Orthorhombic Na2GeO2 from first principles

Na2GeO2 was built from Na2SnO2 (P212121) by replacing Sn by Ge.

Structure relaxed by PBEsol in our DFT code. Also run on that structure: the hybrid HSE06@PBE (GPAW). Relaxed separately: the machine-learned potential SevenNet-l3i5+D3(BJ).

Computing times, on virtual CPUs of a shared Intel Xeon (Granite Rapids) server
Method | k-points | One run
PBEsol (our DFT code) | 5×4×2 | 2 min on 1 CPU
r2SCAN (our DFT code) | 5×4×2 | 4.6 min on 4 CPUs
HSE06@PBE (GPAW) | 3×2×1 | not given
SevenNet-l3i5+D3(BJ) | n/a | 1.6 s on 1 CPU
One run is the wall time to compute the 20-atom cell from scratch, at fixed geometry with those k-points, plus any analysis of its bands, orbitals and charges, which differs between methods.

The HSE06@PBE k-mesh misses a band edge, which was reached by a step of 0.11 eV along the PBEsol bands.

The crystal is orthorhombic (P212121). Its primitive cell in extended XYZ format, in Å:
20
Lattice="4.9825 0 0 0 6.3673 0 0 0 9.303" pbc="T T T"
O 4.964 5.721 5.347
O 0.556 2.097 5.144
O 1.936 4.27 0.493
O 2.51 0.646 0.695
O 2.472 3.829 3.956
O 3.047 1.087 4.159
O 4.427 5.281 8.81
O 0.019 2.538 8.608
Na 4.961 3.942 3.817
Na 0.074 0.773 7.139
Na 2.417 5.594 2.488
Na 2.513 2.425 8.468
Na 2.47 5.609 5.486
Na 2.566 2.411 2.164
Na 4.908 3.956 6.815
Na 0.022 0.759 0.835
Ge 4.901 0.654 4.081
Ge 2.573 5.713 8.732
Ge 2.41 2.53 5.222
Ge 0.081 3.838 0.571

Property | Method and value
Band gap (eV) | PBEsol gives 2.65, HSE06@PBE gives 3.62
Formation energy (eV/atom) | PBEsol gives −1.495, SevenNet-l3i5+D3(BJ) gives −1.572
Volume per atom (Å³) | PBEsol gives 14.76, SevenNet-l3i5+D3(BJ) gives 14.58
Bulk modulus (GPa) | PBEsol gives 41, SevenNet-l3i5+D3(BJ) gives 41

In PBEsol the gap is indirect; the valence edge is mainly O p and Ge p.

At 0 K, PBEsol finds no imaginary vibration at the zone centre.